Relaxed structures: Fe

The outermost plane of Fe on both faces of a (111) film of Fe was replaced by Mn, Co or Ru. The film has 4 atoms in its cell. They relaxed, at the in-plane lattice that an earlier step gave it.

A (111) film of Fe, about 8 Å thick, relaxed in PBEsol (Quantum ESPRESSO) (doubtful):
4
Lattice="2.4067 0 0 -1.2033 2.0842 0 0 0 18.8943" pbc="T T F"
Fe 1.203 0.695 6.561
Fe 0 1.389 8.435
Fe 0 0 10.459
Fe 1.203 0.695 12.333

A (111) film of Fe, about 8 Å thick, with Mn for the outermost Fe, relaxed in PBEsol (Quantum ESPRESSO) (doubtful):
4
Lattice="2.4067 0 0 -1.2033 2.0842 0 0 0 18.772" pbc="T T F"
Mn 1.203 0.695 6.486
Fe 0 1.389 8.344
Fe 0 0 10.428
Mn 1.203 0.695 12.286

A (111) film of Fe, about 8 Å thick, with Co for the outermost Fe, spin-polarized, relaxed in PBEsol (Quantum ESPRESSO) (doubtful):
4
Lattice="2.4067 0 0 -1.2033 2.0842 0 0 0 18.772" pbc="T T F"
Co 1.203 0.695 6.338
Fe 0 1.389 8.348
Fe 0 0 10.424
Co 1.203 0.695 12.434

A (111) film of Fe, about 8 Å thick, with Ru for the outermost Fe, spin-polarized, relaxed in PBEsol (Quantum ESPRESSO):
4
Lattice="2.4067 0 0 -1.2033 2.0842 0 0 0 18.772" pbc="T T F"
Ru 1.203 0.695 6.27
Fe 0 1.389 8.35
Fe 0 0 10.422
Ru 1.203 0.695 12.502
